Relaxed structures: BaPbSSe

In BaPbSSe, one Ba atom in 7 was replaced by K or Ca. All runs used one cell of 28 atoms, in which the atoms and the lattice relaxed.

K substituting for Ba in BaPbSSe (R3m), 1 in 7, spin-polarized, relaxed in PBE (VASP):
{"group": "R3", "cell": {"a": 11.838, "c": 21.972}, "sites": [["Ba", "9b", 0.0482, 0.8077, 0.0273], ["Ba", "9b", 0.1408, 0.4251, 0.3621], ["K", "3a", 0, 0, 0.3627], ["Pb", "3a", 0, 0, 0.855], ["Pb", "9b", 0.0409, 0.8056, 0.5223], ["Pb", "9b", 0.1384, 0.4305, 0.8548], ["S", "3a", 0, 0, 0.1083], ["S", "9b", 0.0478, 0.8097, 0.7764], ["S", "9b", 0.1387, 0.4194, 0.1127], ["Se", "3a", 0, 0, 0.6025], ["Se", "9b", 0.0502, 0.8076, 0.267], ["Se", "9b", 0.1423, 0.4281, 0.6012]]}

Ca substituting for Ba in BaPbSSe (R3m), 1 in 7, relaxed in PBE (VASP):
{"group": "R3", "cell": {"a": 11.864, "c": 21.688}, "sites": [["Ba", "9b", 0.049, 0.2413, 0.733], ["Ba", "9b", 0.1423, 0.7177, 0.0669], ["Ca", "3a", 0, 0, 0.0676], ["Pb", "3a", 0, 0, 0.5724], ["Pb", "9b", 0.0554, 0.2349, 0.236], ["Pb", "9b", 0.1525, 0.7163, 0.5773], ["S", "3a", 0, 0, 0.3189], ["S", "9b", 0.0409, 0.2149, 0.99], ["S", "9b", 0.1407, 0.7129, 0.3185], ["Se", "3a", 0, 0, 0.8253], ["Se", "9b", 0.0473, 0.2384, 0.4935], ["Se", "9b", 0.1542, 0.7114, 0.8234]]}
